Relaxed structures: CdTe

In CdTe, a fraction x of the Te atoms was replaced by S. Every composition used one cell of 8 atoms with 4 of these sites, and the atoms and the lattice relaxed.

CdTe (F-43m), relaxed in PBEsol+D3 (SIESTA):
{"group": "F-43m", "cell": {"a": 6.439}, "sites": [["Cd", "4a", 0, 0, 0], ["Te", "4d", 0.25, 0.25, 0.75]]}

Cd4Te3S (P-43m), relaxed in r2SCAN (our DFT code):
{"group": "P-43m", "cell": {"a": 6.387}, "sites": [["Cd", "4e", 0.2651, 0.2651, 0.7349], ["S", "1b", 0.5, 0.5, 0.5], ["Te", "3d", 0, 0, 0.5]]}

Cd4Te3S (P-43m), relaxed in SCAN+rVV10 (VASP):
{"group": "P-43m", "cell": {"a": 6.341}, "sites": [["Cd", "4e", 0.2649, 0.2649, 0.7351], ["S", "1b", 0.5, 0.5, 0.5], ["Te", "3d", 0, 0, 0.5]]}

Cd2TeS (P-4m2), relaxed in r2SCAN (our DFT code):
{"group": "P-4m2", "cell": {"a": 4.408, "c": 6.181}, "sites": [["Cd", "2g", 0, 0.5, 0.28], ["S", "1d", 0, 0, 0.5], ["Te", "1b", 0.5, 0.5, 0]]}

Cd2TeS (P-4m2), relaxed in SCAN+rVV10 (VASP):
{"group": "P-4m2", "cell": {"a": 4.378, "c": 6.154}, "sites": [["Cd", "2g", 0, 0.5, 0.2804], ["S", "1d", 0, 0, 0.5], ["Te", "1b", 0.5, 0.5, 0]]}

Cd2TeS (P-4m2), relaxed in PBEsol+D3 (SIESTA):
{"group": "P-4m2", "cell": {"a": 4.342, "c": 6.049}, "sites": [["Cd", "2g", 0, 0.5, 0.2814], ["S", "1d", 0, 0, 0.5], ["Te", "1b", 0.5, 0.5, 0]]}

Cd4TeS3 (P-43m), relaxed in r2SCAN (our DFT code):
{"group": "P-43m", "cell": {"a": 6.047}, "sites": [["Cd", "4e", 0.2645, 0.2645, 0.2645], ["S", "3c", 0, 0.5, 0.5], ["Te", "1a", 0, 0, 0]]}

Cd4TeS3 (P-43m), relaxed in SCAN+rVV10 (VASP):
{"group": "P-43m", "cell": {"a": 6.017}, "sites": [["Cd", "4e", 0.2629, 0.2629, 0.2629], ["S", "3c", 0, 0.5, 0.5], ["Te", "1a", 0, 0, 0]]}

CdS (F-43m), relaxed in SCAN+rVV10 (VASP):
{"group": "F-43m", "cell": {"a": 5.843}, "sites": [["Cd", "4a", 0, 0, 0], ["S", "4d", 0.25, 0.25, 0.75]]}
